Relaxed structures: AlBN2

In AlBN2, every Al atom was replaced by Sc or In. Each began in the structure of AlBN2, and the atoms and the lattice relaxed within its symmetry.

ScBN2 (P3m1), unstable to distortion according to a learned potential, relaxed in PBE:
{"group": "P3m1", "cell": {"a": 3.023, "c": 10.188}, "sites": [["B", "1a", 0, 0, 0.5348], ["B", "1b", "1/3", "2/3", 0.7377], ["N", "1a", 0, 0, 0.1811], ["N", "1a", 0, 0, 0.6862], ["N", "1b", "1/3", "2/3", 0.4843], ["N", "1b", "1/3", "2/3", 0.8839], ["Sc", "1a", 0, 0, 0.9762], ["Sc", "1b", "1/3", "2/3", 0.2757]]}

InBN2 (P3m1), unstable to distortion according to a learned potential, relaxed in PBE:
{"group": "P3m1", "cell": {"a": 3.077, "c": 10.466}, "sites": [["B", "1a", 0, 0, 0.5386], ["B", "1b", "1/3", "2/3", 0.7372], ["In", "1a", 0, 0, 0.9788], ["In", "1b", "1/3", "2/3", 0.2819], ["N", "1a", 0, 0, 0.1773], ["N", "1a", 0, 0, 0.6823], ["N", "1b", "1/3", "2/3", 0.4874], ["N", "1b", "1/3", "2/3", 0.8765]]}

ScBN2 (P3m1), held on the lattice of AlBN2, relaxed in PBE:
{"group": "P3m1", "cell": {"a": 2.86, "c": 9.395}, "sites": [["B", "1a", 0, 0, 0.5296], ["B", "1b", "1/3", "2/3", 0.7321], ["N", "1a", 0, 0, 0.1825], ["N", "1a", 0, 0, 0.687], ["N", "1b", "1/3", "2/3", 0.488], ["N", "1b", "1/3", "2/3", 0.8835], ["Sc", "1a", 0, 0, 0.9777], ["Sc", "1b", "1/3", "2/3", 0.2794]]}
